Relaxed structures: AuSn4

The crystal structure of AuSn4 was changed from Ccce to Aea2 or I41/a. The composition was held, and the atoms and the lattice relaxed within each structure's symmetry.

AuSn4 (Ccce), started as Ccce, relaxed in TM (VASP):
{"group": "Ccce", "origin": 2, "cell": {"a": 6.492, "b": 11.569, "c": 6.518}, "sites": [["Au", "4b", 0, 0.25, 0.75], ["Sn", "16i", 0.1601, 0.1193, 0.0851]]}

AuSn4 (I41/a), relaxed in r2SCAN (VASP):
{"group": "I4_1/a", "origin": 2, "cell": {"a": 6.347, "c": 13.001}, "sites": [["Au", "4b", 0, 0.25, 0.625], ["Sn", "16f", 0.187, 0.0257, 0.2181]]}

AuSn4 (I41/a), relaxed in PBEsol (VASP):
{"group": "I4_1/a", "origin": 2, "cell": {"a": 6.227, "c": 13.017}, "sites": [["Au", "4b", 0, 0.25, 0.625], ["Sn", "16f", 0.1747, 0.0243, 0.2115]]}

AuSn4 (I41/a), relaxed in TM (VASP):
{"group": "I4_1/a", "origin": 2, "cell": {"a": 6.173, "c": 12.998}, "sites": [["Au", "4b", 0, 0.25, 0.625], ["Sn", "16f", 0.1707, 0.0255, 0.2105]]}
